Relaxed structures: LiAsO3

Biaxial strain was applied to LiAsO3 in the (0001) plane. Positive strain is tensile. The atoms and the rest of the lattice relaxed, so that the only stress is the imposed one.

LiAsO3 (R-3), -1.6% biaxial strain in the (0001) plane, relaxed in PBEsol (VASP):
{"group": "R-3", "cell": {"a": 4.769, "c": 14.289}, "sites": [["As", "6c", 0, 0, 0.3388], ["Li", "6c", 0, 0, 0.1361], ["O", "18f", 0.0089, 0.3736, 0.9266]]}

LiAsO3 (R-3), -0.8% biaxial strain in the (0001) plane, relaxed in PBEsol (VASP):
{"group": "R-3", "cell": {"a": 4.808, "c": 14.255}, "sites": [["As", "6c", 0, 0, 0.3387], ["Li", "6c", 0, 0, 0.1348], ["O", "18f", 0.0088, 0.6337, 0.9266]]}

LiAsO3 (R-3), +0.8% biaxial strain in the (0001) plane, relaxed in PBEsol (VASP):
{"group": "R-3", "cell": {"a": 4.885, "c": 14.192}, "sites": [["As", "6c", 0, 0, 0.3387], ["Li", "6c", 0, 0, 0.1324], ["O", "18f", 0.0087, 0.6308, 0.9266]]}

LiAsO3 (R-3), +1.6% biaxial strain in the (0001) plane, relaxed in PBEsol (VASP):
{"group": "R-3", "cell": {"a": 4.924, "c": 14.162}, "sites": [["As", "6c", 0, 0, 0.3387], ["Li", "6c", 0, 0, 0.1313], ["O", "18f", 0.0087, 0.6296, 0.9266]]}

LiAsO3 (R-3), +1.6% biaxial strain in the (0001) plane, other dimensions held, relaxed in PBEsol (VASP):
{"group": "R-3", "cell": {"a": 4.924, "c": 14.224}, "sites": [["As", "6c", 0, 0, 0.3385], ["Li", "6c", 0, 0, 0.131], ["O", "18f", 0.0085, 0.6294, 0.9268]]}
